Relaxed structures: Cu2GaAlSe4

A uniaxial stress strained Cu2GaAlSe4 along [100]. Positive strain is tensile. The atoms and the rest of the lattice relaxed, so that the only stress is the imposed one.

Cu2GaAlSe4 (I-4), -1.5% uniaxial strain along [100], relaxed in PBEsol (VASP):
{"group": "C2", "cell": {"a": 7.84, "b": 11.12, "c": 5.487, "beta": 134.41}, "sites": [["Al", "2a", 0, 0.5004, 0], ["Cu", "2a", 0, 0.9996, 0], ["Cu", "2b", 0, 0.7501, 0.5], ["Ga", "2b", 0, 0.2499, 0.5], ["Se", "4c", 0.2453, 0.8758, 0.9937], ["Se", "4c", 0.2488, 0.6242, 0.5049]]}

Cu2GaAlSe4 (I-4), +1.5% uniaxial strain along [100], relaxed in PBEsol (VASP):
{"group": "C2", "cell": {"a": 7.915, "b": 10.989, "c": 5.539, "beta": 134.41}, "sites": [["Al", "2a", 0, 0.5005, 0], ["Cu", "2a", 0, 0.9995, 0], ["Cu", "2b", 0, 0.7502, 0.5], ["Ga", "2b", 0, 0.2498, 0.5], ["Se", "4c", 0.246, 0.8759, 0.4976], ["Se", "4c", 0.2489, 0.6242, 0.9933]]}

Cu2GaAlSe4 (I-4), +3% uniaxial strain along [100], relaxed in PBEsol (VASP):
{"group": "C2", "cell": {"a": 7.955, "b": 10.926, "c": 5.51, "beta": 133.84}, "sites": [["Al", "2a", 0, 0.501, 0], ["Cu", "2a", 0, 0.9989, 0], ["Cu", "2b", 0, 0.7504, 0.5], ["Ga", "2b", 0, 0.2496, 0.5], ["Se", "4c", 0.2471, 0.8759, 0.499], ["Se", "4c", 0.2491, 0.6242, 0.993]]}

Cu2GaAlSe4 (I-4), +3% uniaxial strain along [100], other dimensions held, relaxed in PBEsol (VASP):
{"group": "C2", "cell": {"a": 7.996, "b": 11.053, "c": 5.57, "beta": 134.15}, "sites": [["Al", "2a", 0, 0.5007, 0], ["Cu", "2a", 0, 0.9993, 0], ["Cu", "2b", 0, 0.7503, 0.5], ["Ga", "2b", 0, 0.2497, 0.5], ["Se", "4c", 0.247, 0.8759, 0.4988], ["Se", "4c", 0.2488, 0.6241, 0.9936]]}
